Crystal record: NbW2S4Se2 (P-3m1)

NbW2S4Se2 was derived from MoSn2S4Se2 (P-3m1; itself made from SnS2 by substitution) by replacing Sn by W, then replacing Mo by Nb.

How was it computed?
We optimised the atoms and lattice with plane-wave r2SCAN+rVV10 in VASP, keeping the symmetry. We then ran the hybrid HSE06 (VASP) on the result.

Computing times, on virtual CPUs of a shared Intel Xeon server
Method | k-points | One run
r2SCAN+rVV10 (VASP) | 11×11×2 | not given
rMS-RPBEl (VASP) | 11×11×2 | not given
HSE06 (VASP) | 10×10×2 | not given
PBEsol+DMFT (w2dynamics) | 12×12×2 | 9.1 min on 8 CPUs
One run is the wall time to compute the 9-atom cell from scratch, at fixed geometry with those k-points, plus any analysis of its bands, orbitals and charges, which differs between methods. HSE06 (VASP) takes its exact exchange from every second k-point along each axis. DMFT's k-points and times are for primitive cells, which can have fewer atoms, and one run covers its bands and all the iterations of its loop.

A machine-learned potential finds that this structure, once disturbed, distorts and gains at least 92 meV per atom. The formation energy's elemental references include the S8 molecule. HSE06 tends to make a metal's bands too wide and its moments too large, so a GGA is often nearer to measurement. The density of states is a broadened average over interpolated bands, and can be 20% or more from the value at the Fermi level itself.

What does the calculation predict?
Property | Method and value
Formation energy (eV/atom) | r2SCAN+rVV10 gives −0.741
Volume per atom (Å³) | r2SCAN+rVV10 gives 19.38
Density of states at E_F (states/eV per atom) | r2SCAN+rVV10 gives 0.43, HSE06 gives 0.33

It has no band gap in r2SCAN+rVV10, and the states at the Fermi level are mainly W d and Nb d. It has none in HSE06 either. The tight-binding model GFN1-xTB disagrees on the volume per atom, giving 16.51 Å³. Dynamical mean-field theory (PBEsol+DMFT in w2dynamics; U = 3 eV and J = 0.48 eV on Nb d; a static U of 3 eV on S p and 3 eV on Se p) describes the paramagnet at 600 K. Such results depend on U and J, and some true Mott insulators stay metals. The paramagnet is a Fermi liquid. It has a mass enhancement of 1.1 and no large unscreened d moment.

Where are the atoms?
The crystal is trigonal (P-3m1). Its primitive cell in POSCAR format:
NbW2S4Se2
1.0
3.3098 0 0
-1.6549 2.8664 0
0 0 18.3877
S Se Nb W
4 2 1 2
Direct
0.3333 0.6667 0.26
0.6667 0.3333 0.4153
0.3333 0.6667 0.5847
0.6667 0.3333 0.74
0.3333 0.6667 0.913
0.6667 0.3333 0.087
0 0 0.5
0 0 0.8205
0 0 0.1795